Relaxed structures: CrO2

In CrO2, one Cr atom in 8 was replaced by Al, Sc or Ga. All runs used one cell of 24 atoms, in which the atoms and the lattice relaxed.

CrO2 (P42/mnm), spin-polarized, relaxed in r2SCAN (VASP):
{"group": "P4_2/mnm", "cell": {"a": 4.418, "c": 2.919}, "sites": [["Cr", "2b", 0, 0, 0.5], ["O", "4g", 0.1971, 0.8029, 0]]}

Al substituting for Cr in CrO2 (P42/mnm), 1 in 8, spin-polarized, relaxed in r2SCAN (VASP):
{"group": "Immm", "cell": {"a": 6.221, "b": 6.247, "c": 11.606}, "sites": [["Al", "2c", 0, 0, 0.5], ["Cr", "2a", 0, 0, 0], ["Cr", "4i", 0, 0, 0.253], ["Cr", "4j", 0, 0.5, 0.1261], ["Cr", "4j", 0, 0.5, 0.3773], ["O", "4g", 0, 0.3022, 0], ["O", "4h", 0, 0.3024, 0.5], ["O", "8l", 0, 0.3028, 0.2508], ["O", "8m", 0.1967, 0, 0.1258], ["O", "8m", 0.1978, 0, 0.3766]]}

Al substituting for Cr in CrO2 (P42/mnm), 1 in 8, spin-polarized, relaxed in PBEsol (VASP):
{"group": "Immm", "cell": {"a": 6.196, "b": 6.219, "c": 11.495}, "sites": [["Al", "2c", 0, 0, 0.5], ["Cr", "2a", 0, 0, 0], ["Cr", "4i", 0, 0, 0.2527], ["Cr", "4j", 0, 0.5, 0.1262], ["Cr", "4j", 0, 0.5, 0.3771], ["O", "4g", 0, 0.3026, 0], ["O", "4h", 0, 0.3039, 0.5], ["O", "8l", 0, 0.303, 0.2507], ["O", "8m", 0.1963, 0, 0.1259], ["O", "8m", 0.1987, 0, 0.3751]]}

Sc substituting for Cr in CrO2 (P42/mnm), 1 in 8, spin-polarized, relaxed in r2SCAN (VASP):
{"group": "Immm", "cell": {"a": 6.287, "b": 6.348, "c": 11.758}, "sites": [["Cr", "2a", 0, 0, 0], ["Cr", "4i", 0, 0, 0.2475], ["Cr", "4j", 0, 0.5, 0.1275], ["Cr", "4j", 0, 0.5, 0.376], ["O", "4g", 0, 0.3055, 0], ["O", "4h", 0, 0.3159, 0.5], ["O", "8l", 0, 0.3022, 0.2514], ["O", "8m", 0.1958, 0, 0.1239], ["O", "8m", 0.2074, 0, 0.3633], ["Sc", "2c", 0, 0, 0.5]]}

Ga substituting for Cr in CrO2 (P42/mnm), 1 in 8, spin-polarized, relaxed in r2SCAN (VASP):
{"group": "Immm", "cell": {"a": 6.247, "b": 6.271, "c": 11.688}, "sites": [["Cr", "2a", 0, 0, 0], ["Cr", "4i", 0, 0, 0.2502], ["Cr", "4j", 0, 0.5, 0.1265], ["Cr", "4j", 0, 0.5, 0.3765], ["Ga", "2c", 0, 0, 0.5], ["O", "4g", 0, 0.3033, 0], ["O", "4h", 0, 0.3086, 0.5], ["O", "8l", 0, 0.3027, 0.251], ["O", "8m", 0.1964, 0, 0.1252], ["O", "8m", 0.2016, 0, 0.3714]]}

Ga substituting for Cr in CrO2 (P42/mnm), 1 in 8, spin-polarized, relaxed in PBEsol (VASP):
{"group": "Immm", "cell": {"a": 6.222, "b": 6.241, "c": 11.569}, "sites": [["Cr", "2a", 0, 0, 0], ["Cr", "4i", 0, 0, 0.2502], ["Cr", "4j", 0, 0.5, 0.1265], ["Cr", "4j", 0, 0.5, 0.3757], ["Ga", "2c", 0, 0, 0.5], ["O", "4g", 0, 0.3039, 0], ["O", "4h", 0, 0.3101, 0.5], ["O", "8l", 0, 0.3024, 0.2511], ["O", "8m", 0.1957, 0, 0.1252], ["O", "8m", 0.2025, 0, 0.3697]]}
